Relaxed structures: Pb3ZnS4

Hydrostatic pressure was applied to Pb3ZnS4. The atoms and the lattice relaxed at each pressure.

Pb3ZnS4 (R-3m), at 0.5 GPa, relaxed in PBEsol (VASP):
{"group": "R-3m", "cell": {"a": 3.99, "c": 39.686}, "sites": [["Pb", "3b", 0, 0, 0.5], ["Pb", "6c", 0, 0, 0.256], ["S", "6c", 0, 0, 0.1219], ["S", "6c", 0, 0, 0.365], ["Zn", "3a", 0, 0, 0]]}

Pb3ZnS4 (R-3m), at 1 GPa, relaxed in PBEsol (VASP):
{"group": "R-3m", "cell": {"a": 3.978, "c": 39.634}, "sites": [["Pb", "3b", 0, 0, 0.5], ["Pb", "6c", 0, 0, 0.256], ["S", "6c", 0, 0, 0.1219], ["S", "6c", 0, 0, 0.365], ["Zn", "3a", 0, 0, 0]]}
